Relaxed structures: ZrTiSn2Se8

In ZrTiSn2Se8, every Se atom was replaced by S or Te. Each began in the structure of ZrTiSn2Se8, and the atoms and the lattice relaxed within its symmetry.

ZrTiSn2S8 (P2/m), relaxed in PBE+D3(BJ) (VASP):
{"group": "P2/m", "cell": {"a": 5.658, "b": 3.585, "c": 12.647, "beta": 91.45}, "sites": [["S", "2m", 0.2548, 0, 0.3447], ["S", "2m", 0.2597, 0, 0.8324], ["S", "2n", 0.2479, 0.5, 0.5749], ["S", "2n", 0.2622, 0.5, 0.0849], ["Sn", "2n", 0.0004, 0.5, 0.2539], ["Ti", "1c", 0, 0, 0.5], ["Zr", "1a", 0, 0, 0]]}

ZrTiSn2Te8 (P2/m), relaxed in PBE+D3(BJ) (VASP):
{"group": "P2/m", "cell": {"a": 6.286, "b": 3.864, "c": 14.643, "beta": 91.94}, "sites": [["Sn", "2n", 0.0039, 0.5, 0.2515], ["Te", "2m", 0.2695, 0, 0.6516], ["Te", "2m", 0.282, 0, 0.1611], ["Te", "2n", 0.2647, 0.5, 0.4286], ["Te", "2n", 0.2784, 0.5, 0.92], ["Ti", "1c", 0, 0, 0.5], ["Zr", "1a", 0, 0, 0]]}

ZrTiSn2S8 (P2/m), held on the lattice of ZrTiSn2Se8, relaxed in PBE+D3(BJ) (VASP):
{"group": "P2/m", "cell": {"a": 5.918, "b": 3.718, "c": 13.258, "beta": 91.22}, "sites": [["S", "2m", 0.232, 0, 0.3438], ["S", "2m", 0.2421, 0, 0.8323], ["S", "2n", 0.2279, 0.5, 0.574], ["S", "2n", 0.2379, 0.5, 0.0848], ["Sn", "2n", 0.004, 0.5, 0.7459], ["Ti", "1c", 0, 0, 0.5], ["Zr", "1a", 0, 0, 0]]}
